Crystal record: MgCd5S2Te4 (P3m1)

The starting structure is that of CdTe (P6_3mc), with 1/3 of the Te replaced by S and 1/6 of the Cd replaced by Mg in one ordered arrangement.

How was it computed?
We optimised the atoms and lattice with plane-wave r2SCAN in our DFT code, keeping the symmetry. We then ran the hybrid HSE06 (VASP) on the result.

Computing times, on virtual CPUs of a shared AMD EPYC server
Method | k-points | One run
r2SCAN (our DFT code) | 6×6×1 | 71 s on 1 CPU
r2SCAN+D4 (VASP) | 6×6×1 | not given
B1WC (VASP) | 4×4×1 | not given
HSE06 (VASP) | 4×4×1 | not given
One run is the wall time to compute the 12-atom cell from scratch, at fixed geometry with those k-points, plus any analysis of its bands, orbitals and charges, which differs between methods.

Spin-orbit coupling is left out of the properties listed below, though the crystal holds Te. The formation energy's elemental references include the S8 molecule. For the thermal conductivity, force constants were fitted to randomly displaced supercells, with k-meshes of their own, for the phonons' Boltzmann equation with three-phonon, four-phonon and isotope scattering. The crystal is perfect, ordered and at its 0 K volume, and conduction and scattering by electrons are left out. With r2SCAN or PBEsol, half of about 90 measured crystals came within a fifth and nine in ten within a factor of 2, not counting the softest and most anharmonic, for which no value is given. A random alloy can conduct several times less than an ordered one, and tens of times less if its masses differ widely. A learned potential lacks long-range dipole forces, and is typically 10 to 25% from DFT.

Where are the atoms?
The crystal is trigonal (P3m1). Its primitive cell in fractional coordinates:
a, b, c = 4.469, 4.469, 21.833 Å; α, β, γ = 90°, 90°, 120°
Mg 0.3333 0.6667 0.345
S 0.3333 0.6667 0.4566
S 0.6667 0.3333 0.9608
Cd 0.3333 0.6667 0.9904
Cd 0.6667 0.3333 0.1698
Cd 0.6667 0.3333 0.4864
Cd 0.3333 0.6667 0.6655
Cd 0.6667 0.3333 0.8444
Te 0.3333 0.6667 0.1205
Te 0.6667 0.3333 0.2992
Te 0.6667 0.3333 0.6164
Te 0.3333 0.6667 0.7949

What does the calculation predict?
Property | r2SCAN | HSE06
Band gap (eV) | 0.68 | 1.07
Formation energy (eV/atom) | −0.706 | n/a
Volume per atom (Å³) | 31.47 | n/a
Mean lattice thermal conductivity at 300 K (W/(m K)) | 3.19 | n/a

In r2SCAN the gap is direct; the valence edge is mainly Te p. Local-orbital PBEsol in the program CP2K disagrees on the band gap, giving 0.09 eV. PBEsol+D3(BJ) in the program VASP disagrees on the band gap, giving 0.14 eV.

What is known of its stability?
At 0 K, r2SCAN finds no imaginary vibration at the zone centre.